Computed properties of Sr3Cd2InAl6Sb3 (P31m)

Sr3Cd2InAl6Sb3 was built from SrInAl2Sb (P3m1; itself made from CaAl2Ge2 by substitution) by replacing 66.7% of the In by Cd in an ordered pattern.

Method
Structure relaxed by PBEsol in the program Quantum ESPRESSO. Relaxed separately: the machine-learned potential PET-OMAD-S.

Computing times, on virtual CPUs of a shared server
Method | k-points | One run
PBEsol (Quantum ESPRESSO) | 4×5×5 | 4.4 min on 8 CPUs
PET-OMAD-S | n/a | under 1 s on 1 CPU
One run is the wall time to compute the 15-atom cell from scratch, at fixed geometry with those k-points, plus any analysis of its bands, orbitals and charges, which differs between methods.

A machine-learned potential finds that this structure, once disturbed, distorts and gains at least 19 meV per atom. The density of states is a broadened average over interpolated bands, and can be 20% or more from the value at the Fermi level itself. The k-mesh alone can make changes of about 3% in the density of states, so its trend here is hardly resolved.

Structure
data_Sr3Cd2InAl6Sb3
_symmetry_space_group_name_H-M 'P31m'
_symmetry_Int_Tables_number 157
_cell_length_a 7.644
_cell_length_b 7.644
_cell_length_c 8.069
_cell_angle_alpha 90
_cell_angle_beta 90
_cell_angle_gamma 120
loop_
_atom_site_label
_atom_site_fract_x
_atom_site_fract_y
_atom_site_fract_z
Al1 0 0.6591 0.3695
Al2 0.3333 0.6667 0.5958
Al3 0 0 0.6068
Sr1 0 0.3349 0.0169
Cd1 0.3333 0.6667 0.2667
In1 0 0 0.2749
Sb1 0 0.6664 0.7446

Properties
Formation energy (eV/atom): PBEsol gives −0.164, PET-OMAD-S gives −0.167
Volume per atom (Å³): PBEsol gives 27.22, PET-OMAD-S gives 27.13
Bulk modulus (GPa): PET-OMAD-S gives 41
Density of states within 0.4 eV of E_F (states/eV per atom): PBEsol gives 0.32

It has no band gap in PBEsol.

Stability
At 0 K, PET-OMAD-S finds no imaginary vibration at the zone centre.